Relaxed structures: Ta2VO6

One point defect at a time was put into Ta2VO6: O vacancy (next to 1 Ta); V vacancy; Ta vacancy. The perfect cell has 36 atoms. Its lattice was held, and the atoms relaxed.

Ta2VO6 (C2/m), spin-polarized, relaxed in r2SCAN+D3(BJ):
{"group": "C2/m", "cell": {"a": 9.831, "b": 3.724, "c": 6.757, "beta": 116.24}, "sites": [["O", "4i", 0.0147, 0, 0.7019], ["O", "4i", 0.1488, 0.5, 0.0935], ["O", "4i", 0.1963, 0.5, 0.5646], ["Ta", "4i", 0.182, 0, 0.6424], ["V", "2a", 0, 0, 0]]}

A neutral O vacancy (next to 1 Ta) in Ta2VO6 (C2/m), 36-atom cell, spin-polarized, relaxed in HSE06:
35
Lattice="0 7.4887 0 3.0387 -3.7444 -6.1103 -9.8805 0 -0.0105" pbc="T T T"
V -6.819 0 -6.115
O -5.677 -1.923 -5.463
O -0.777 0 -5.513
O -5.677 1.923 -5.463
O -0.785 3.744 -5.503
O 1.885 3.744 -4.478
O -2.989 -1.872 -4.295
O 1.966 0 -4.282
O -2.989 1.872 -4.295
Ta -4.792 -1.877 -3.882
Ta 0.134 0 -3.936
Ta -4.792 1.877 -3.882
Ta 0.159 3.744 -3.949
O -0.227 -1.872 -3.472
O -5.212 0 -3.466
O -0.227 1.872 -3.472
O -5.174 3.744 -3.373
O -1.642 0 -2.667
O -1.694 3.744 -2.681
O -6.6 1.9 -2.59
O -6.6 5.588 -2.59
Ta -7.004 0 -2.214
Ta -2.031 1.877 -2.223
Ta -2.031 5.611 -2.223
Ta -6.926 3.744 -2.112
O -8.816 0 -1.864
O -3.849 1.833 -1.834
O -8.735 3.744 -1.847
O -3.849 5.655 -1.834
O -6.142 0 -0.621
O -1.148 1.928 -0.643
O -1.148 5.561 -0.643
V 0.015 0 -0.03
V -4.956 1.834 -0.021
V -4.956 5.654 -0.021

A neutral O vacancy (next to 1 Ta) in Ta2VO6 (C2/m), 36-atom cell, spin-polarized, relaxed in PBEsol:
35
Lattice="0 7.4176 0 3.0056 -3.7088 -5.9962 -9.8313 0 -0.0391" pbc="T T T"
V -6.783 0 -6.034
O -5.692 -2.029 -5.454
O -5.692 2.029 -5.454
O -0.711 3.709 -5.502
O -0.92 0 -5.415
O 1.952 3.709 -4.387
O 1.971 0 -4.264
O -2.955 -1.784 -4.248
O -2.955 1.784 -4.248
Ta -4.789 -1.86 -3.864
Ta 0.158 0 -3.851
Ta -4.789 1.86 -3.864
Ta 0.17 3.709 -3.928
O -0.222 -1.854 -3.401
O -5.186 0 -3.398
O -0.222 1.854 -3.401
O -5.125 3.709 -3.309
O -1.721 3.709 -2.733
O -1.658 0 -2.558
O -6.588 1.868 -2.619
O -6.588 5.549 -2.619
Ta -2.053 1.874 -2.173
Ta -2.053 5.543 -2.173
Ta -6.958 0 -2.14
Ta -6.823 3.709 -1.981
O -8.826 0 -1.867
O -3.885 1.904 -1.765
O -3.885 5.513 -1.765
O -8.652 3.709 -1.742
O -1.107 2.043 -0.609
O -1.107 5.374 -0.609
O -6.109 0 -0.533
V -9.795 0 -0.067
V -5.021 2.066 -0.064
V -5.021 5.352 -0.064

A neutral O vacancy (next to 1 Ta) in Ta2VO6 (C2/m), 36-atom cell, spin-polarized, relaxed in r2SCAN:
35
Lattice="0 7.4658 0 3.0228 -3.7329 -6.0825 -9.8655 0 -0.0285" pbc="T T T"
V -6.806 0 -6.106
O -5.678 -1.943 -5.482
O -0.808 0 -5.512
O -5.678 1.943 -5.482
O -0.781 3.733 -5.511
O 1.906 3.733 -4.451
O -2.979 -1.858 -4.291
O 1.966 0 -4.286
O -2.979 1.858 -4.291
Ta -4.791 -1.874 -3.891
Ta 0.136 0 -3.933
Ta -4.791 1.874 -3.891
Ta 0.161 3.733 -3.949
O -0.223 -1.865 -3.456
O -5.204 0 -3.464
O -0.223 1.865 -3.456
O -5.16 3.733 -3.358
O -1.657 0 -2.656
O -1.705 3.733 -2.682
O -6.612 1.893 -2.613
O -6.612 5.573 -2.613
Ta -6.998 0 -2.201
Ta -2.039 1.872 -2.203
Ta -2.039 5.593 -2.203
Ta -6.91 3.733 -2.078
O -8.824 0 -1.87
O -3.863 1.839 -1.819
O -8.732 3.733 -1.843
O -3.863 5.627 -1.819
O -6.136 0 -0.6
O -1.141 1.932 -0.619
O -1.141 5.534 -0.619
V -9.848 0 -0.061
V -4.96 1.874 -0.03
V -4.96 5.592 -0.03

A neutral O vacancy (next to 1 Ta) in Ta2VO6 (C2/m), 36-atom cell, spin-polarized, relaxed in r2SCAN+D3(BJ):
35
Lattice="0 7.4471 0 3.0087 -3.7236 -6.0497 -9.8308 0 -0.0342" pbc="T T T"
V -6.781 0 -6.078
O -5.656 -1.933 -5.478
O -0.808 0 -5.497
O -5.656 1.933 -5.478
O -0.768 3.724 -5.502
O 1.914 3.724 -4.409
O -2.962 -1.85 -4.269
O 1.965 0 -4.264
O -2.962 1.85 -4.269
Ta -4.776 -1.868 -3.883
Ta 0.136 0 -3.917
Ta -4.776 1.868 -3.883
Ta 0.16 3.724 -3.934
O -0.223 -1.86 -3.438
O -5.185 0 -3.446
O -0.223 1.86 -3.438
O -5.144 3.724 -3.35
O -1.697 3.724 -2.669
O -1.656 0 -2.641
O -6.593 1.887 -2.609
O -6.593 5.56 -2.609
Ta -6.975 0 -2.185
Ta -2.036 1.868 -2.185
Ta -2.036 5.58 -2.185
Ta -6.885 3.724 -2.062
O -8.803 0 -1.868
O -3.86 1.841 -1.813
O -8.707 3.724 -1.835
O -3.86 5.606 -1.813
O -6.125 0 -0.58
O -1.145 1.925 -0.598
O -1.145 5.523 -0.598
V 0.015 0 -0.031
V -4.95 1.888 -0.035
V -4.95 5.559 -0.035

A neutral V vacancy in Ta2VO6 (C2/m), 36-atom cell, spin-polarized, relaxed in HSE06:
{"group": "C2", "cell": {"a": 13.648, "b": 7.489, "c": 9.881, "beta": 116.38}, "sites": [["O", "4c", 0.0463, 0.0612, 0.1554], ["O", "4c", 0.0498, 0.6845, 0.6577], ["O", "4c", 0.0602, 0.3108, 0.6605], ["O", "4c", 0.0617, 0.4662, 0.1484], ["O", "4c", 0.147, 0.49, 0.4852], ["O", "4c", 0.1479, 0.7331, 0.9806], ["O", "4c", 0.1484, 0.2627, 0.9851], ["O", "4c", 0.159, 0.0159, 0.4861], ["O", "4c", 0.1989, 0.7518, 0.2851], ["O", "4c", 0.2003, 0.0021, 0.7878], ["O", "4c", 0.2318, 0.2527, 0.3165], ["O", "4c", 0.237, 0.5021, 0.8216], ["Ta", "4c", 0.1771, 0.7455, 0.8124], ["Ta", "4c", 0.1774, 0.009, 0.3128], ["Ta", "4c", 0.1847, 0.2552, 0.8242], ["Ta", "4c", 0.1904, 0.4993, 0.333], ["V", "2a", 0, 0.2578, 0], ["V", "2a", 0, 0.6816, 0], ["V", "2b", 0, 0.4903, 0.5]]}

A neutral V vacancy in Ta2VO6 (C2/m), 36-atom cell, spin-polarized, relaxed in r2SCAN:
{"group": "C2", "cell": {"a": 13.584, "b": 7.466, "c": 9.866, "beta": 116.26}, "sites": [["O", "4c", 0.0428, 0.056, 0.1543], ["O", "4c", 0.0484, 0.6847, 0.6568], ["O", "4c", 0.0578, 0.3104, 0.6599], ["O", "4c", 0.06, 0.4724, 0.1476], ["O", "4c", 0.1458, 0.7309, 0.9811], ["O", "4c", 0.1473, 0.4896, 0.487], ["O", "4c", 0.1487, 0.2648, 0.9867], ["O", "4c", 0.1573, 0.016, 0.4867], ["O", "4c", 0.1995, 0.0017, 0.7885], ["O", "4c", 0.1999, 0.7517, 0.2864], ["O", "4c", 0.2302, 0.2522, 0.3151], ["O", "4c", 0.2376, 0.5019, 0.8229], ["Ta", "4c", 0.175, 0.0081, 0.3118], ["Ta", "4c", 0.1763, 0.7452, 0.8131], ["Ta", "4c", 0.1837, 0.2555, 0.8238], ["Ta", "4c", 0.1905, 0.4992, 0.3342], ["V", "2a", 0, 0.2602, 0], ["V", "2a", 0, 0.6825, 0], ["V", "2b", 0, 0.4905, 0.5]]}

A neutral V vacancy in Ta2VO6 (C2/m), 36-atom cell, spin-polarized, relaxed in r2SCAN+D3(BJ):
{"group": "C2", "cell": {"a": 13.513, "b": 7.447, "c": 9.831, "beta": 116.24}, "sites": [["O", "4c", 0.0412, 0.0548, 0.1537], ["O", "4c", 0.0465, 0.6855, 0.6566], ["O", "4c", 0.0563, 0.3098, 0.6598], ["O", "4c", 0.0591, 0.4727, 0.1477], ["O", "4c", 0.146, 0.7312, 0.9818], ["O", "4c", 0.1483, 0.4892, 0.4889], ["O", "4c", 0.1486, 0.2653, 0.9876], ["O", "4c", 0.156, 0.016, 0.487], ["O", "4c", 0.1994, 0.0018, 0.7883], ["O", "4c", 0.1999, 0.7517, 0.2864], ["O", "4c", 0.2301, 0.2519, 0.3152], ["O", "4c", 0.2373, 0.502, 0.8228], ["Ta", "4c", 0.1742, 0.0078, 0.312], ["Ta", "4c", 0.1756, 0.7453, 0.8125], ["Ta", "4c", 0.1832, 0.2555, 0.8238], ["Ta", "4c", 0.1904, 0.4992, 0.3342], ["V", "2a", 0, 0.2601, 0], ["V", "2a", 0, 0.6842, 0], ["V", "2b", 0, 0.4904, 0.5]]}

A neutral Ta vacancy in Ta2VO6 (C2/m), 36-atom cell, spin-polarized, relaxed in HSE06:
35
Lattice="0 7.4887 0 3.0387 -3.7444 -6.1103 -9.8805 0 -0.0105" pbc="T T T"
V -6.683 2.982 -6.077
V -2.013 1.853 -5.997
O -5.644 -1.32 -5.6
O -5.834 1.479 -5.368
O -0.718 3.266 -5.403
O -0.799 0.205 -5.279
O 1.92 3.6 -4.794
O -2.978 -1.672 -4.326
O -5.159 3.692 -4.296
O 1.943 0.131 -4.111
O -3.038 1.799 -4.061
Ta -4.988 -1.886 -4.018
Ta 0.286 3.688 -3.961
O -0.216 -1.905 -3.656
Ta 0.181 0.02 -3.693
Ta -4.915 1.892 -3.611
O -5.031 -0.011 -3.316
O -0.162 1.889 -3.215
O -1.772 3.771 -2.882
O -6.56 5.621 -2.917
O -1.634 0.025 -2.379
Ta -2.171 5.585 -2.417
O -6.389 1.765 -2.318
Ta -6.899 -0.129 -2.191
Ta -2.076 1.969 -2.198
O 0.88 3.816 -1.844
O -3.894 5.464 -1.845
O -8.805 -0.205 -1.665
O -3.913 2.155 -1.68
O -1.033 5.377 -0.832
O -1.217 2.474 -0.658
O -6.177 6.999 -0.557
V 0.175 3.783 -0.383
O -5.982 4.086 -0.446
V -5.153 2.634 -0.049

A neutral Ta vacancy in Ta2VO6 (C2/m), 36-atom cell, spin-polarized, relaxed in PBEsol:
35
Lattice="0 7.4176 0 3.0056 -3.7088 -5.9962 -9.8313 0 -0.0391" pbc="T T T"
V -2.052 1.865 -5.89
O -5.609 -1.328 -5.541
O -5.84 1.61 -5.352
O -0.704 3.118 -5.298
O -0.845 0.135 -5.236
O 1.937 3.623 -4.764
O -2.943 -1.544 -4.267
O 1.986 0.142 -4.171
O -2.987 1.674 -4.034
Ta -5 -1.804 -3.895
Ta 0.312 3.637 -3.858
O -4.808 3.74 -3.917
Ta 0.226 0.005 -3.693
Ta -4.92 1.888 -3.69
O -0.222 -1.904 -3.598
O -4.972 0.004 -3.147
O -0.163 1.819 -3.142
O -1.804 3.697 -2.868
O -6.61 5.588 -2.872
Ta -2.237 5.502 -2.456
O -6.393 1.829 -2.352
Ta -6.866 -0.058 -2.149
O -1.547 -0.047 -2.128
Ta -2.096 1.895 -2.143
O 0.85 3.762 -1.827
O -8.775 -0.203 -1.728
O -3.917 5.443 -1.749
O -3.893 2.084 -1.594
O -1.118 5.195 -0.779
O -1.208 2.448 -0.616
O -5.901 4.074 -0.482
O -6.139 7.012 -0.508
V 0.142 3.726 -0.314
V -0.172 6.673 -0.272
V -5.139 2.588 -0.127

A neutral Ta vacancy in Ta2VO6 (C2/m), 36-atom cell, spin-polarized, relaxed in r2SCAN:
35
Lattice="0 7.4658 0 3.0228 -3.7329 -6.0825 -9.8655 0 -0.0285" pbc="T T T"
V -2.043 1.861 -5.986
O -5.644 -1.362 -5.594
O -5.831 1.581 -5.4
O -0.697 3.211 -5.38
O -0.809 0.178 -5.291
O 1.948 3.627 -4.788
O -2.969 -1.6 -4.309
O 1.974 0.137 -4.188
O -3.018 1.714 -4.072
Ta -5.023 -1.83 -3.954
O -4.913 3.749 -3.988
Ta 0.306 3.665 -3.935
Ta 0.215 0.015 -3.737
Ta -4.935 1.887 -3.722
O -0.205 -1.912 -3.64
O -5.003 -0.01 -3.216
O -0.149 1.856 -3.205
O -1.798 3.734 -2.887
O -6.619 5.627 -2.899
Ta -2.23 5.548 -2.485
O -6.408 1.803 -2.376
Ta -6.889 -0.077 -2.166
O -1.58 -0.024 -2.241
Ta -2.102 1.926 -2.183
O 0.877 3.792 -1.823
O -3.906 5.472 -1.796
O -8.799 -0.191 -1.727
O -3.894 2.097 -1.633
O -1.089 5.268 -0.813
O -1.21 2.445 -0.648
O -5.941 4.101 -0.465
O -6.171 7.049 -0.521
V 0.159 3.744 -0.345
V -0.111 6.719 -0.215
V -5.154 2.593 -0.107

A neutral Ta vacancy in Ta2VO6 (C2/m), 36-atom cell, spin-polarized, relaxed in r2SCAN+D3(BJ):
35
Lattice="0 7.4471 0 3.0087 -3.7236 -6.0497 -9.8308 0 -0.0342" pbc="T T T"
V -2.039 1.851 -5.981
V -6.605 2.988 -6.003
O -5.616 -1.318 -5.577
O -0.703 3.218 -5.385
O -0.804 0.179 -5.291
O -5.787 1.457 -5.345
O 1.934 3.598 -4.729
O -2.983 -1.678 -4.294
O -5.164 3.662 -4.326
O 1.957 0.14 -4.128
O -3.012 1.796 -4.056
Ta -4.971 -1.888 -3.986
Ta 0.285 3.666 -3.922
Ta 0.179 0.014 -3.721
O -0.222 -1.898 -3.629
Ta -4.876 1.889 -3.577
O -5.019 -0.004 -3.297
O -0.155 1.866 -3.181
O -1.767 3.744 -2.856
O -6.552 5.582 -2.875
O -1.643 0.017 -2.383
Ta -2.172 5.551 -2.365
O -6.368 1.797 -2.269
Ta -6.886 -0.108 -2.179
Ta -2.052 1.944 -2.168
O 0.862 3.804 -1.825
O -3.923 5.425 -1.829
O -8.78 -0.192 -1.682
O -3.901 2.142 -1.682
O -1.054 5.366 -0.79
O -1.225 2.434 -0.605
O -6.148 7.014 -0.536
O -5.952 4.09 -0.44
V 0.156 3.764 -0.34
V -5.186 2.562 -0.106
